Computed properties of MgZnSiO4 (C2/m)

MgZnSiO4 was built from MgZnGeO4 (C2/m; itself made from Mg2SiO4 by substitution) by replacing Ge by Si.

Structure relaxed by r2SCAN in the program VASP. Also run on that structure: the hybrid HSE06@PBE (GPAW). Relaxed separately: PBE (VASP) and the machine-learned potential MACE-MPA-0.

Computing times, on virtual CPUs of a shared server
Method | k-points | One run
r2SCAN (VASP) | 5×5×5 | not given
r2SCAN (GPAW) | 5×5×5 | 4 min on 8 CPUs
PBE (VASP) | 5×5×5 | not given
SCAN (VASP) | 5×5×5 | not given
HSE06@PBE (GPAW) | 3×3×3 | 3.7 min on 4 CPUs
MACE-MPA-0 | n/a | under 1 s on 1 CPU
One run is the wall time to compute the 14-atom cell from scratch, at fixed geometry with those k-points, plus any analysis of its bands, orbitals and charges, which differs between methods.

data_MgZnSiO4
_symmetry_space_group_name_H-M 'C2/m'
_symmetry_Int_Tables_number 12
_cell_length_a 10.274
_cell_length_b 5.944
_cell_length_c 4.807
_cell_angle_alpha 90
_cell_angle_beta 90.01
_cell_angle_gamma 90
loop_
_atom_site_label
_atom_site_fract_x
_atom_site_fract_y
_atom_site_fract_z
O1 0.6701 0 0.2646
O2 0.4047 0.2195 0.2187
O3 0.1885 0 0.2269
Mg1 0.25 0.25 0.5
Zn1 0 0.5 0.5
Zn2 0 0 0
Si1 0.3325 0 0.0715

Mg has 6 O at 2.04 to 2.09 Å; Zn has 6 O at 2.08 to 2.22 Å; Si has 4 O at 1.62 to 1.66 Å.

Property | Method and value
Band gap (eV) | r2SCAN gives 4.08, HSE06@PBE gives 5.32, PBE gives 3.12
Formation energy (eV/atom) | r2SCAN gives −2.606, PBE gives −2.337, MACE-MPA-0 gives −2.471
Volume per atom (Å³) | r2SCAN gives 10.48, PBE gives 10.92, MACE-MPA-0 gives 10.99
Harmonic-mean electron mass (m_e) | r2SCAN gives 0.384, PBE gives 0.365
Harmonic-mean hole mass (m_e) | PBE gives 3.15

In r2SCAN the gap is direct; the valence edge is mainly O p and Zn d; the conduction edge is mainly Zn s and O s.

At 0 K, MACE-MPA-0 finds it unstable against strain.